Computed properties of Sc3Au2Zn2Ge2 (Cm)

This crystal was built from Sc3Au2Ga4 (C2/m) by replacing Ga by Zn, then replacing 50% of the Zn by Al in an ordered pattern, then replacing Al by Ge.

We optimised the atoms and lattice with plane-wave r2SCAN, keeping the symmetry. For comparison we relaxed it with the hybrid HSE06, PBEsol and the machine-learned potential SevenNet-0.

Computing times, on virtual CPUs of a shared AMD EPYC server
Method | k-points | One run
r2SCAN | 8×8×4 | 1.8 min on 1 CPU
PBEsol | 8×8×4 | 84 s on 1 CPU
r2SCAN+SOC | 8×8×4 | 2.2 min on 2 CPUs
HSE06 | 8×8×4 | 71 s on 8 CPUs
SevenNet-0 | n/a | under 1 s on 1 CPU
One run is the wall time to compute the 9-atom cell from scratch, at fixed geometry with those k-points, plus any analysis of its bands, orbitals and charges, which differs between methods.

HSE06 tends to make a metal's bands too wide and its moments too large, so a GGA is often nearer to measurement. The density of states is a broadened average over interpolated bands, and can be 20% or more from the value at the Fermi level itself.

The crystal is monoclinic (Cm). Its primitive cell in POSCAR format:
Sc3Au2Zn2Ge2
1.0
5.0654 -2.1723 0.0561
5.0654 2.1723 0.0561
-3.5329 0 7.3109
Sc Ge Zn Au
3 2 2 2
Direct
0.0005 0.0005 0.9976
0.3288 0.3288 0.3444
0.671 0.671 0.6606
0.0271 0.0271 0.3683
0.2529 0.2529 0.9237
0.97 0.97 0.6342
0.7465 0.7465 0.0751
0.3939 0.3939 0.7251
0.6094 0.6094 0.271

Property | r2SCAN | HSE06 | PBEsol | SevenNet-0
Formation energy (eV/atom) | −0.680 | −0.665 | −0.668 | −0.661
Volume per atom (Å³) | 17.97 | 18.11 | 17.47 | 18.19
Bulk modulus (GPa) | 101 | n/a | 103 | 96
Density of states at E_F (states/eV per atom) | 0.53 | 0.40 | 0.58 | n/a
Shear modulus (GPa) | 46 | n/a | 47 | 22
Debye temperature from elasticity (K) | 301 | n/a | 303 | 212
Highest phonon at Γ (cm⁻¹) | n/a | n/a | 246 | 221

It has no band gap in r2SCAN, and the states at the Fermi level are mainly Sc d. It has none in HSE06 either.

At 0 K, PBEsol finds no imaginary vibration at the zone centre, though SevenNet-0 finds a vibration that is very soft or unstable.